Relaxed structures from a DFT study of O on Se's site in GeSe (Pnma)

They can include metastable forms and reference structures, such as a clean host or a free molecule. Learned potentials proposed many of the starting structures, and made any amorphous part.

A periodic cell (Ge48OSe47, charge -2), relaxed in r2SCAN+rVV10:
96
Lattice="-10.9665 0 9.0978 10.9665 0 9.0978 0 11.3908 9.0978" pbc="T T T"
Se -1.671 0.93 2.28
Ge -1.362 2.843 3.974
O 3.323 1.285 4.601
Ge 1.529 1.047 4.972
Ge 1.309 4.694 5.043
Ge -4.178 0.945 6.269
Se 1.516 6.633 6.691
Se -1.674 0.939 6.848
Se 1.538 2.885 6.827
Se -1.694 4.723 6.853
Ge 4.038 2.86 7.338
Ge -1.425 2.828 8.563
Ge -1.387 6.619 8.552
Se -7.16 0.898 8.967
Se 3.853 4.804 8.988
Se 3.829 0.993 9.095
Se -3.926 2.83 9.136
Se 7.038 2.851 9.139
Se -3.897 6.621 9.143
Ge -9.634 0.886 9.6
Ge 1.349 1.015 9.633
Ge 1.388 4.837 9.639
Ge 1.218 8.548 9.55
Ge 6.784 0.945 10.837
Ge -4.171 4.726 10.846
Ge 6.725 4.764 10.849
Ge -4.176 8.525 10.834
Ge -4.214 0.923 10.862
Se -9.425 2.768 11.29
Se 1.596 2.926 11.343
Se 1.677 6.778 11.29
Se 1.607 10.364 11.292
Se -1.665 0.936 11.412
Se -1.659 4.726 11.406
Se -1.664 8.521 11.398
Ge 4.193 7.434 11.609
Ge 4.104 10.033 11.73
Ge -6.899 6.532 11.873
Ge 4.094 2.965 11.99
Ge -7.01 2.29 12.304
Ge -1.412 2.825 13.113
Ge -1.383 6.623 13.108
Ge -1.389 10.431 13.095
Se -7.149 8.506 13.543
Se 3.817 0.932 13.562
Se -7.17 4.673 13.589
Se -3.937 2.822 13.682
Se 7.079 2.832 13.654
Se 3.854 4.747 13.7
Se -3.903 6.626 13.671
Se 7.076 6.638 13.673
Se -3.901 10.428 13.664
Se 3.922 8.636 13.903
Ge 1.307 0.977 14.095
Ge 1.42 4.733 14.156
Ge 1.423 8.578 14.239
Ge -4.179 0.939 15.411
Ge -4.205 4.731 15.378
Ge 6.755 4.726 15.355
Ge -4.163 8.532 15.372
Ge 6.796 8.53 15.385
Se 1.526 2.803 15.876
Se 1.567 6.624 15.926
Se -1.655 8.536 15.939
Se 1.61 10.518 15.895
Se -1.681 0.945 15.967
Se -1.691 4.73 15.952
Se 9.312 8.523 15.956
Ge 4.041 2.837 16.346
Ge -6.95 6.616 16.253
Ge -6.944 10.47 16.277
Ge 4.064 6.612 16.417
Ge 4.087 10.47 16.431
Ge -1.397 6.625 17.646
Ge -1.411 10.439 17.647
Ge -1.42 2.846 17.677
Ge 9.572 10.425 17.661
Se -7.238 8.533 17.886
Se 3.833 4.687 18.13
Se 3.855 8.547 18.132
Se -3.905 6.652 18.218
Se -3.918 10.423 18.223
Se 7.058 10.428 18.229
Ge 1.352 4.664 18.683
Ge 1.36 8.538 18.669
Ge -4.118 8.524 19.923
Se 1.583 6.603 20.366
Se 1.571 10.438 20.399
Se -1.701 4.745 20.491
Se -1.628 8.535 20.523
Ge 4.065 10.437 20.951
Ge -1.391 6.611 22.219
Ge -1.402 10.448 22.225
Se -3.908 10.441 22.787
Ge 1.311 8.521 23.159
Se 1.526 10.438 24.848

A periodic cell (Ge24OSe23, charge -2), relaxed in r2SCAN+rVV10:
48
Lattice="0 -3.7969 -9.0978 0 -11.3908 0 -10.9665 0 -4.5489" pbc="T T T"
Se -9.419 -12.293 -11.628
Se -9.325 -8.557 -11.565
Se -8.956 -4.801 -11.282
Ge -6.948 -12.206 -11.105
Ge -6.921 -8.408 -10.777
O -7.283 -13.582 -9.869
Ge -6.788 -4.111 -9.776
Ge -1.253 -8.596 -9.603
Ge -1.423 -12.381 -9.512
Se -7.154 -10.41 -9.254
Se -3.889 -12.452 -8.971
Se -3.751 -8.595 -8.98
Ge -8.978 -2.825 -9.023
Se -7.365 -6.815 -8.902
Se -3.639 -4.852 -8.929
Ge -9.558 -10.546 -8.555
Ge -9.796 -6.788 -8.367
Ge -4.204 -10.512 -7.32
Ge -4.052 -6.744 -7.254
Ge -4.084 -2.975 -7.261
Se -9.061 -12.474 -7.038
Se -9.613 -4.844 -6.798
Ge -7.149 -4.604 -6.796
Se -1.715 -10.503 -6.666
Se -9.414 -8.752 -6.694
Se -1.609 -2.879 -6.672
Se -1.583 -6.715 -6.648
Ge -6.901 -8.498 -6.399
Ge -6.693 -12.278 -6.229
Ge -1.307 -12.371 -4.971
Ge -1.327 -8.618 -4.957
Ge -1.219 -4.791 -4.985
Se -7.075 -6.56 -4.79
Se -7.074 -2.924 -4.784
Se -7.032 -10.435 -4.536
Se -3.805 -12.414 -4.401
Se -3.836 -8.606 -4.448
Se -3.73 -4.775 -4.434
Ge -9.545 -6.608 -4.303
Ge -9.464 -10.617 -3.961
Ge -9.446 -2.764 -4.008
Ge -4.245 -6.696 -2.827
Ge -4.231 -10.522 -2.741
Ge -4.119 -2.921 -2.702
Se -1.616 -2.889 -2.184
Se -1.719 -10.486 -2.119
Se -1.764 -6.716 -2.12
Ge -1.186 -0.997 -0.503

A periodic cell (Ge24OSe23), relaxed in HSE06:
48
Lattice="0 -3.7969 -9.0978 0 -11.3908 0 -10.9665 0 -4.5489" pbc="T T T"
Se -9.397 -12.335 -11.513
Se -9.365 -4.71 -11.476
Se -9.279 -8.526 -11.44
Ge -6.814 -8.484 -10.846
Ge -7.021 -12.631 -10.639
Ge -7.013 -4.33 -10.607
Ge -1.358 -12.374 -9.594
Ge -1.333 -8.574 -9.611
Ge -1.336 -4.78 -9.617
O -7.663 -2.795 -9.522
Se -7.167 -10.468 -9.188
Se -7.155 -6.548 -9.175
Se -3.824 -12.404 -9.028
Se -3.798 -8.589 -9.039
Se -3.805 -4.782 -9.031
Ge -9.471 -2.829 -8.76
Ge -9.587 -10.422 -8.557
Ge -9.577 -6.627 -8.559
Ge -4.151 -10.496 -7.363
Ge -4.134 -6.699 -7.363
Ge -4.098 -2.907 -7.328
Se -9.175 -12.384 -6.978
Se -9.183 -4.66 -6.978
Se -9.256 -8.513 -6.867
Se -1.686 -10.469 -6.747
Se -1.668 -6.679 -6.749
Se -1.647 -2.88 -6.743
Ge -6.796 -8.491 -6.271
Ge -6.752 -12.291 -6.234
Ge -6.751 -4.682 -6.231
Ge -1.322 -12.36 -5.068
Ge -1.338 -8.571 -5.066
Ge -1.3 -4.781 -5.075
Se -7.15 -10.405 -4.596
Se -7.096 -6.606 -4.567
Se -3.785 -12.394 -4.482
Se -3.795 -8.592 -4.477
Se -3.769 -4.797 -4.469
Se -7.125 -2.799 -4.544
Ge -9.647 -10.44 -4.099
Ge -9.578 -6.606 -4.056
Ge -9.592 -2.849 -4.049
Ge -4.116 -10.5 -2.799
Ge -4.124 -6.699 -2.797
Ge -4.108 -2.912 -2.794
Se -1.646 -10.476 -2.188
Se -1.664 -6.685 -2.182
Se -1.65 -2.883 -2.194

A periodic cell (Ge24OSe23, charge -1, net moment 1 μB), relaxed in HSE06:
48
Lattice="0 -3.7969 -9.0978 0 -11.3908 0 -10.9665 0 -4.5489" pbc="T T T"
Se -9.31 -12.275 -11.505
Se -9.173 -8.495 -11.446
Se -8.856 -4.685 -11.407
Ge -6.748 -8.595 -10.735
Ge -6.286 -4.737 -10.621
Ge -7.02 -12.765 -10.35
Ge -1.371 -12.372 -9.663
Ge -1.416 -8.54 -9.683
Se -7.188 -10.43 -9.056
Se -7.006 -6.658 -9.104
O -7.784 -13.744 -9.03
Se -3.796 -12.43 -8.991
Se -3.828 -8.627 -8.994
Se -3.827 -4.797 -8.934
Ge -9.525 -6.493 -8.708
Ge -9.548 -2.62 -8.662
Ge -9.655 -10.344 -8.538
Ge -4.104 -10.534 -7.314
Ge -4.079 -6.75 -7.254
Ge -4.056 -2.902 -7.252
Se -9.289 -4.622 -7.01
Se -9.359 -8.378 -6.942
Se -9.475 -12.201 -6.789
Se -1.623 -10.502 -6.758
Se -1.581 -6.707 -6.773
Se -1.59 -2.925 -6.725
Ge -6.981 -12.202 -6.386
Ge -6.886 -8.437 -6.415
Ge -6.848 -4.641 -6.419
Ge -1.29 -8.599 -5.093
Ge -1.306 -12.407 -5.046
Ge -1.371 -4.825 -5.032
Se -7.15 -10.32 -4.694
Se -7.096 -6.539 -4.708
Se -7.088 -2.775 -4.704
Se -3.839 -12.37 -4.587
Se -3.787 -8.61 -4.59
Se -3.855 -4.858 -4.624
Ge -9.542 -6.575 -4.067
Ge -9.559 -10.471 -3.967
Ge -9.482 -2.722 -3.94
Ge -4.194 -10.492 -2.924
Ge -4.209 -6.705 -2.931
Ge -4.477 -2.817 -2.939
Se -1.752 -10.49 -2.226
Se -1.765 -6.677 -2.236
Se -1.961 -2.861 -2.221
Ge -1.379 -1.019 -0.591

A periodic cell (Ge24OSe23, charge -2), relaxed in HSE06:
48
Lattice="0 -3.7969 -9.0978 0 -11.3908 0 -10.9665 0 -4.5489" pbc="T T T"
Ge -9.544 -14.244 -13.054
Ge -9.452 -6.475 -12.985
Se -9.211 -12.272 -11.489
Se -9.093 -8.473 -11.426
Se -8.746 -4.627 -11.415
Ge -6.663 -8.602 -10.665
Ge -6.09 -4.543 -10.525
Ge -6.955 -12.898 -10.246
Ge -1.421 -12.389 -9.686
Se -6.96 -6.602 -9.087
Se -3.824 -12.463 -8.976
Se -7.169 -10.424 -8.972
Se -3.846 -8.662 -8.956
O -7.853 -13.697 -8.898
Se -3.814 -4.815 -8.862
Ge -9.478 -6.443 -8.749
Ge -9.621 -2.602 -8.602
Ge -9.648 -10.335 -8.539
Ge -4.084 -10.559 -7.289
Ge -4.037 -2.928 -7.205
Ge -4.011 -6.756 -7.131
Se -9.387 -8.34 -6.972
Se -9.314 -4.609 -6.982
Se -1.477 -6.794 -6.872
Se -9.566 -12.179 -6.751
Se -1.59 -10.585 -6.759
Se -1.56 -2.943 -6.736
Ge -7.047 -12.165 -6.464
Ge -6.907 -8.415 -6.511
Ge -6.861 -4.599 -6.44
Ge -1.247 -8.652 -5.14
Ge -1.338 -4.909 -5.099
Ge -1.338 -12.476 -5.002
Se -7.157 -10.292 -4.761
Se -7.078 -6.516 -4.751
Se -3.783 -4.951 -4.774
Se -3.757 -8.647 -4.655
Se -7.084 -2.72 -4.712
Se -3.89 -12.397 -4.622
Ge -9.5 -6.56 -4.034
Ge -4.219 -10.533 -3.021
Ge -4.199 -6.694 -3.048
Ge -4.858 -2.661 -2.892
Se -1.784 -6.707 -2.276
Se -1.818 -10.523 -2.227
Se -2.151 -2.856 -2.192
Ge -1.479 -4.737 -0.621
Ge -1.403 -1.069 -0.609

A periodic cell (Ge24OSe23, charge +2), relaxed in HSE06:
48
Lattice="0 -3.7969 -9.0978 0 -11.3908 0 -10.9665 0 -4.5489" pbc="T T T"
Ge -9.737 -10.483 -12.914
Se -9.442 -4.72 -11.482
Se -9.352 -8.463 -11.412
Se -9.254 -12.425 -11.258
Ge -6.643 -11.882 -11.153
Ge -6.834 -8.311 -10.99
Ge -7.282 -4.25 -10.2
Ge -1.398 -12.421 -9.647
Ge -1.329 -8.603 -9.648
Se -7.043 -10.238 -9.312
Se -7.117 -6.539 -9.201
Se -3.9 -12.442 -9.121
Se -3.782 -8.614 -9.097
Se -3.78 -4.814 -9.099
Ge -9.525 -10.312 -8.669
Ge -9.594 -6.683 -8.648
O -8.2 -3.64 -8.575
Ge -9.959 -2.579 -8.62
Ge -4.187 -10.524 -7.461
Ge -4.122 -6.723 -7.427
Ge -4.116 -2.936 -7.433
Se -8.94 -4.63 -7.149
Se -9.22 -12.212 -7.004
Se -9.255 -8.448 -6.91
Se -1.697 -10.496 -6.81
Se -1.668 -6.722 -6.831
Se -1.684 -2.897 -6.802
Ge -6.742 -12.259 -6.254
Ge -6.798 -8.471 -6.206
Ge -6.357 -4.64 -5.925
Ge -1.315 -4.817 -5.188
Ge -1.382 -12.365 -5.141
Ge -1.328 -8.595 -5.124
Se -7.157 -10.409 -4.584
Se -3.794 -12.425 -4.511
Se -3.782 -8.647 -4.521
Se -3.821 -4.825 -4.515
Se -7.083 -2.701 -4.486
Se -7.168 -6.639 -4.397
Ge -9.6 -2.84 -4.072
Ge -9.653 -10.388 -4.006
Ge -4.087 -6.767 -2.879
Ge -4.11 -10.534 -2.806
Ge -4.076 -2.92 -2.809
Se -1.64 -10.502 -2.254
Se -1.672 -6.711 -2.221
Se -1.595 -2.913 -2.236
Ge -1.304 -0.981 -0.559

A periodic cell (Ge24OSe23), relaxed in DD-RSH-CAM:
48
Lattice="0 -3.7969 -9.0978 0 -11.3908 0 -10.9665 0 -4.5489" pbc="T T T"
Se -9.406 -12.335 -11.509
Se -9.372 -4.711 -11.472
Se -9.28 -8.526 -11.437
Ge -6.803 -8.483 -10.847
Ge -7.024 -12.635 -10.631
Ge -7.015 -4.323 -10.598
Ge -1.35 -12.375 -9.594
Ge -1.322 -8.575 -9.612
Ge -1.328 -4.78 -9.618
O -7.668 -2.794 -9.534
Se -7.167 -10.468 -9.184
Se -7.155 -6.546 -9.172
Se -3.828 -12.406 -9.032
Se -3.797 -8.589 -9.042
Se -3.81 -4.781 -9.034
Ge -9.462 -2.829 -8.771
Ge -9.598 -10.421 -8.556
Ge -9.587 -6.627 -8.557
Ge -4.162 -10.497 -7.363
Ge -4.144 -6.7 -7.363
Ge -4.106 -2.906 -7.325
Se -9.171 -12.388 -6.979
Se -9.18 -4.656 -6.978
Se -9.258 -8.513 -6.86
Se -1.685 -10.469 -6.753
Se -1.667 -6.678 -6.753
Se -1.643 -2.88 -6.747
Ge -6.785 -8.491 -6.269
Ge -6.74 -12.288 -6.23
Ge -6.739 -4.682 -6.228
Ge -1.31 -12.361 -5.068
Ge -1.328 -8.571 -5.067
Ge -1.286 -4.78 -5.074
Se -7.146 -10.402 -4.589
Se -7.091 -6.606 -4.561
Se -3.785 -12.395 -4.485
Se -3.796 -8.593 -4.479
Se -3.769 -4.797 -4.473
Se -7.123 -2.798 -4.54
Ge -9.655 -10.44 -4.101
Ge -9.586 -6.607 -4.057
Ge -9.602 -2.849 -4.052
Ge -4.127 -10.501 -2.798
Ge -4.134 -6.699 -2.797
Ge -4.117 -2.914 -2.793
Se -1.644 -10.477 -2.193
Se -1.662 -6.686 -2.187
Se -1.649 -2.884 -2.198

A periodic cell (Ge24OSe23, charge -1, net moment 1 μB), relaxed in DD-RSH-CAM:
48
Lattice="0 -3.7969 -9.0978 0 -11.3908 0 -10.9665 0 -4.5489" pbc="T T T"
Ge -9.579 -14.268 -13.069
Se -9.323 -12.277 -11.5
Se -9.17 -8.502 -11.437
Se -8.861 -4.68 -11.402
Ge -6.728 -8.603 -10.735
Ge -6.277 -4.722 -10.618
Ge -7.029 -12.779 -10.335
Se -7.205 -10.436 -9.052
Se -7.01 -6.655 -9.107
O -7.805 -13.735 -9.034
Se -3.785 -12.424 -8.996
Se -3.824 -8.622 -8.997
Se -3.821 -4.793 -8.945
Ge -9.537 -6.492 -8.708
Ge -9.547 -2.621 -8.666
Ge -9.677 -10.343 -8.523
Ge -4.114 -10.531 -7.31
Ge -4.091 -6.743 -7.255
Ge -4.059 -2.901 -7.254
Se -9.284 -4.614 -7.014
Se -9.369 -8.375 -6.929
Se -9.47 -12.214 -6.78
Se -1.621 -10.504 -6.766
Se -1.576 -6.704 -6.785
Se -1.582 -2.922 -6.732
Ge -6.965 -12.202 -6.383
Ge -6.881 -8.442 -6.417
Ge -6.836 -4.638 -6.412
Ge -1.278 -8.596 -5.103
Ge -1.275 -12.404 -5.048
Ge -1.355 -4.825 -5.037
Se -7.159 -10.321 -4.684
Se -7.105 -6.549 -4.696
Se -7.094 -2.771 -4.693
Se -3.821 -12.377 -4.594
Se -3.782 -8.609 -4.589
Se -3.851 -4.852 -4.628
Ge -9.56 -6.576 -4.063
Ge -9.492 -2.732 -3.937
Ge -4.207 -10.498 -2.928
Ge -4.224 -6.705 -2.931
Ge -4.486 -2.82 -2.941
Se -1.751 -10.489 -2.23
Se -1.763 -6.679 -2.242
Se -1.956 -2.863 -2.231
Ge -1.357 -8.573 -0.567
Ge -1.408 -4.744 -0.588
Ge -1.364 -1.019 -0.595

A periodic cell (Ge24OSe23, charge -2), relaxed in DD-RSH-CAM:
48
Lattice="0 -3.7969 -9.0978 0 -11.3908 0 -10.9665 0 -4.5489" pbc="T T T"
Ge -9.556 -14.246 -13.055
Ge -9.462 -6.474 -12.981
Se -9.218 -12.273 -11.487
Se -9.091 -8.475 -11.422
Se -8.752 -4.624 -11.406
Ge -6.648 -8.603 -10.661
Ge -6.092 -4.535 -10.521
Ge -6.962 -12.9 -10.231
Se -6.962 -6.601 -9.08
Se -3.826 -12.466 -8.98
Se -7.174 -10.426 -8.961
Se -3.847 -8.66 -8.957
O -7.856 -13.688 -8.895
Se -3.817 -4.817 -8.866
Ge -9.491 -6.443 -8.753
Ge -9.608 -2.597 -8.609
Ge -9.665 -10.334 -8.533
Ge -4.09 -10.562 -7.288
Ge -4.041 -2.929 -7.202
Ge -4.018 -6.756 -7.126
Se -9.394 -8.337 -6.966
Se -9.313 -4.602 -6.986
Se -1.47 -6.792 -6.879
Se -1.586 -10.584 -6.764
Se -9.576 -12.186 -6.746
Se -1.552 -2.943 -6.742
Ge -7.045 -12.165 -6.466
Ge -6.901 -8.414 -6.516
Ge -6.852 -4.598 -6.441
Ge -1.232 -8.65 -5.142
Ge -1.328 -4.907 -5.102
Ge -1.314 -12.478 -5.001
Se -7.157 -10.292 -4.758
Se -3.787 -4.945 -4.779
Se -3.756 -8.647 -4.657
Se -7.077 -6.516 -4.749
Se -7.082 -2.72 -4.706
Se -3.88 -12.402 -4.628
Ge -9.511 -6.56 -4.035
Ge -4.23 -10.539 -3.025
Ge -4.211 -6.693 -3.047
Ge -4.853 -2.671 -2.903
Se -1.784 -6.705 -2.282
Se -1.82 -10.521 -2.23
Se -2.146 -2.863 -2.2
Ge -1.412 -8.589 -0.588
Ge -1.47 -4.741 -0.621
Ge -1.394 -1.071 -0.613

A periodic cell (Ge24OSe23, charge +2), relaxed in DD-RSH-CAM:
48
Lattice="0 -3.7969 -9.0978 0 -11.3908 0 -10.9665 0 -4.5489" pbc="T T T"
Ge -9.749 -10.484 -12.919
Se -9.443 -4.718 -11.482
Se -9.358 -8.464 -11.41
Se -9.262 -12.425 -11.258
Ge -6.632 -11.896 -11.146
Ge -6.83 -8.309 -10.992
Ge -7.291 -4.234 -10.184
Ge -1.387 -12.422 -9.649
Ge -1.317 -8.6 -9.643
Se -7.038 -10.239 -9.308
Se -7.118 -6.534 -9.202
Se -3.901 -12.444 -9.127
Se -3.782 -8.614 -9.099
Se -3.781 -4.812 -9.102
Ge -9.53 -10.313 -8.667
Ge -9.606 -6.676 -8.645
O -8.219 -3.642 -8.574
Ge -9.966 -2.585 -8.62
Ge -4.203 -10.527 -7.465
Ge -4.134 -6.722 -7.427
Ge -4.121 -2.934 -7.43
Se -8.937 -4.622 -7.153
Se -9.219 -12.216 -7.003
Se -9.257 -8.443 -6.906
Se -1.698 -10.495 -6.815
Se -1.668 -6.723 -6.834
Se -1.678 -2.895 -6.805
Ge -6.732 -12.259 -6.251
Ge -6.79 -8.466 -6.201
Ge -6.35 -4.642 -5.934
Ge -1.295 -4.817 -5.189
Ge -1.368 -12.362 -5.142
Ge -1.313 -8.595 -5.123
Se -7.156 -10.409 -4.578
Se -3.791 -12.427 -4.513
Se -3.777 -8.651 -4.522
Se -3.815 -4.828 -4.521
Se -7.083 -2.702 -4.485
Se -7.167 -6.636 -4.389
Ge -9.609 -2.845 -4.075
Ge -9.665 -10.386 -4.01
Ge -4.091 -6.769 -2.879
Ge -4.122 -10.537 -2.804
Ge -4.083 -2.927 -2.811
Se -1.641 -10.504 -2.258
Se -1.667 -6.709 -2.222
Se -1.592 -2.915 -2.238
Ge -1.292 -0.981 -0.559

A periodic cell (Ge24OSe23, charge -1, atomic moments summing to 0.5 μB), relaxed in r2SCAN+rVV10:
48
Lattice="0 -3.7969 -9.0978 0 -11.3908 0 -10.9665 0 -4.5489" pbc="T T T"
Se -9.303 -12.266 -11.518
Se -9.206 -8.503 -11.446
Se -8.9 -4.671 -11.409
Ge -6.753 -8.603 -10.772
Ge -6.308 -4.72 -10.633
Ge -6.997 -12.772 -10.375
Ge -1.361 -12.369 -9.649
Se -7.197 -10.43 -9.092
Se -7.031 -6.656 -9.132
O -7.802 -13.75 -9.049
Se -3.797 -12.414 -8.996
Se -3.805 -8.609 -9.005
Se -3.815 -4.798 -8.954
Ge -9.545 -6.498 -8.687
Ge -9.586 -2.64 -8.663
Ge -9.661 -10.349 -8.53
Ge -4.116 -10.518 -7.316
Ge -4.084 -6.739 -7.266
Ge -4.084 -2.9 -7.273
Se -9.295 -4.616 -6.996
Se -9.365 -8.394 -6.917
Se -9.45 -12.224 -6.795
Se -1.622 -10.502 -6.768
Se -1.572 -6.708 -6.785
Se -1.602 -2.913 -6.731
Ge -6.947 -12.215 -6.396
Ge -6.877 -8.441 -6.411
Ge -6.843 -4.62 -6.413
Ge -1.29 -8.6 -5.094
Ge -1.293 -12.4 -5.048
Ge -1.353 -4.823 -5.043
Se -7.15 -10.33 -4.693
Se -7.113 -6.551 -4.699
Se -7.098 -2.765 -4.685
Se -3.832 -12.38 -4.564
Se -3.789 -8.607 -4.558
Se -3.842 -4.863 -4.595
Ge -9.567 -6.574 -4.077
Ge -9.572 -10.456 -3.987
Ge -9.499 -2.736 -3.95
Ge -4.202 -10.5 -2.898
Ge -4.214 -6.705 -2.897
Ge -4.459 -2.824 -2.903
Se -1.736 -10.49 -2.215
Se -1.736 -6.684 -2.232
Se -1.9 -2.86 -2.219
Ge -1.385 -4.75 -0.58
Ge -1.355 -1.01 -0.575
